Relaxed structures: CdGeP2

The amount of In in CdGeP2 was varied, by putting it in place of one Cd atom in cells of 32 and 16 atoms. In each cell the atoms and the lattice relaxed.

In substituting for Cd in CdGeP2 (I-42d), 12.5% In, relaxed in r2SCAN (VASP):
{"group": "I-4", "cell": {"a": 8.178, "c": 21.708}, "sites": [["Cd", "2b", 0, 0, 0.5], ["Cd", "2c", 0, 0.5, 0.25], ["Cd", "2d", 0, 0.5, 0.75], ["Cd", "8g", 0.2483, 0.749, 0.3744], ["Ge", "4e", 0, 0, 0.2513], ["Ge", "4f", 0, 0.5, 0.0011], ["Ge", "8g", 0.2467, 0.7493, 0.1256], ["In", "2a", 0, 0, 0], ["P", "8g", 0.0157, 0.7672, 0.1885], ["P", "8g", 0.0163, 0.2655, 0.9374], ["P", "8g", 0.0176, 0.7647, 0.6867], ["P", "8g", 0.0177, 0.2664, 0.4372]]}

In substituting for Cd in CdGeP2 (I-42d), 12.5% In, relaxed in PBEsol (GPAW):
{"group": "I-4", "cell": {"a": 8.112, "c": 21.801}, "sites": [["Cd", "2b", 0, 0, 0.5], ["Cd", "2c", 0, 0.5, 0.25], ["Cd", "2d", 0, 0.5, 0.75], ["Cd", "8g", 0.2482, 0.7489, 0.3744], ["Ge", "4e", 0, 0, 0.2512], ["Ge", "4f", 0, 0.5, 0.0014], ["Ge", "8g", 0.2474, 0.7487, 0.1258], ["In", "2a", 0, 0, 0], ["P", "8g", 0.0132, 0.7644, 0.1884], ["P", "8g", 0.0136, 0.2649, 0.9369], ["P", "8g", 0.0145, 0.7621, 0.6869], ["P", "8g", 0.0146, 0.2631, 0.4371]]}

In substituting for Cd in CdGeP2 (I-42d), 12.5% In, relaxed in LDA (CP2K):
{"group": "I-4", "cell": {"a": 8.055, "c": 21.503}, "sites": [["Cd", "2b", 0, 0, 0.5], ["Cd", "2c", 0, 0.5, 0.25], ["Cd", "2d", 0, 0.5, 0.75], ["Cd", "8g", 0.2483, 0.7487, 0.3744], ["Ge", "4e", 0, 0, 0.2514], ["Ge", "4f", 0, 0.5, 0.0012], ["Ge", "8g", 0.2472, 0.749, 0.1256], ["In", "2a", 0, 0, 0], ["P", "8g", 0.0148, 0.7661, 0.1885], ["P", "8g", 0.015, 0.2661, 0.937], ["P", "8g", 0.016, 0.7636, 0.6868], ["P", "8g", 0.0162, 0.2651, 0.4372]]}

In substituting for Cd in CdGeP2 (I-42d), 25% In, relaxed in r2SCAN (VASP):
16
Lattice="-2.9166 2.9164 -5.4564 2.9166 -2.9164 -5.4564 -5.7537 -5.7532 0" pbc="T T T"
In 0 0 -10.902
P -4.131 -4.321 -9.511
P -1.623 -1.432 -9.511
P -4.292 -7.054 -6.798
P -1.425 -4.533 -6.828
P -4.328 -1.22 -6.828
P -1.461 1.301 -6.798
Cd -2.877 -2.877 -5.495
Ge 0 0 -5.45
P -4.498 -4.31 -4.107
P -1.256 -1.444 -4.107
Cd -2.87 -5.742 -2.741
Ge -5.755 -2.898 -2.728
Ge 0.001 -2.855 -2.728
Cd -2.883 -0.011 -2.741
Ge -2.877 -2.877 -0.028

In substituting for Cd in CdGeP2 (I-42d), 25% In, relaxed in PBEsol (GPAW):
16
Lattice="-2.8838 2.8843 -5.4825 2.8838 -2.8843 -5.4825 -5.7259 -5.727 0" pbc="T T T"
In 0 0 -10.957
P -4.134 -4.287 -9.563
P -1.591 -1.44 -9.563
P -1.433 -4.464 -6.859
P -4.293 -1.263 -6.859
P -4.299 -7.026 -6.849
P -1.426 1.299 -6.849
Cd -2.863 -2.863 -5.505
Ge 0 0 -5.458
P -4.442 -4.288 -4.122
P -1.284 -1.439 -4.122
Cd -2.861 -5.704 -2.747
Ge -5.72 -2.882 -2.741
Ge -0.006 -2.845 -2.741
Cd -2.865 -0.023 -2.747
Ge -2.863 -2.863 -0.036

In substituting for Cd in CdGeP2 (I-42d), 25% In, relaxed in LDA (CP2K):
16
Lattice="-2.8761 2.8771 -5.3888 2.8761 -2.8771 -5.3888 -5.6718 -5.6737 0" pbc="T T T"
In 0 0 -10.766
P -4.077 -4.249 -9.388
P -1.595 -1.425 -9.388
P -4.242 -6.961 -6.72
P -1.404 -4.455 -6.741
P -4.268 -1.218 -6.741
P -1.43 1.288 -6.72
Cd -2.836 -2.837 -5.427
Ge 0 0 -5.382
P -4.421 -4.249 -4.055
P -1.251 -1.425 -4.055
Cd -2.83 -5.662 -2.708
Ge -5.675 -2.853 -2.695
Ge 0.003 -2.82 -2.695
Cd -2.842 -0.012 -2.708
Ge -2.836 -2.837 -0.029
